Computed properties of Cr3PtSeTe3 (P3m1)

The starting structure is that of CrTe (P6_3/mmc), with 1/4 of the Cr replaced by Pt and 1/4 of the Te replaced by Se in one ordered arrangement.

Method
VASP relaxed the cell in PBEsol, with PBE PAW potentials (Cr_pv, Se, Te, Pt), a 500 eV cutoff, Gaussian smearing of 0.1 eV. That geometry also served for revTPSS (VASP). A copy was also relaxed with the machine-learned potential SevenNet-0.

Computing times, on virtual CPUs of a shared server
Method | k-points | One run
PBEsol (VASP) | 10×10×3 | 1.9 min on 12 CPUs
revTPSS (VASP) | 10×10×3 | 18 min on 12 CPUs
SevenNet-0 | n/a | under 1 s on 1 CPU
One run is the wall time to compute the 8-atom cell from scratch, at fixed geometry with those k-points, plus any analysis of its bands, orbitals and charges, which differs between methods.

A machine-learned potential finds that this structure, once disturbed, distorts and gains at least 24 meV per atom. The density of states is a broadened average over interpolated bands, and can be 20% or more from the value at the Fermi level itself. The spins were started parallel, and another order may lie lower.

Structure
The crystal is trigonal (P3m1). Its primitive cell in POSCAR format:
Cr3PtSeTe3
1.0
3.9874 0 0
-1.9937 3.4532 0
0 0 11.6743
Cr Se Te Pt
3 1 3 1
Direct
0 0 0.2428
0 0 0.5026
0 0 0.7649
0.3333 0.6667 0.8663
0.6667 0.3333 0.1202
0.3333 0.6667 0.3729
0.6667 0.3333 0.6327
0 0 0.9976

Stability
At 0 K, SevenNet-0 finds it unstable, with imaginary vibration at the zone centre (down to 44i cm⁻¹).

Properties
Formation energy (eV/atom): PBEsol gives −0.015, SevenNet-0 gives −0.224
Spin moment per atom (μB): PBEsol gives 1.21, revTPSS gives 1.23
Volume per atom (Å³): PBEsol gives 20.09, SevenNet-0 gives 21.88
Density of states at E_F (states/eV per atom): PBEsol gives 0.60, revTPSS gives 0.53

It has no band gap in PBEsol.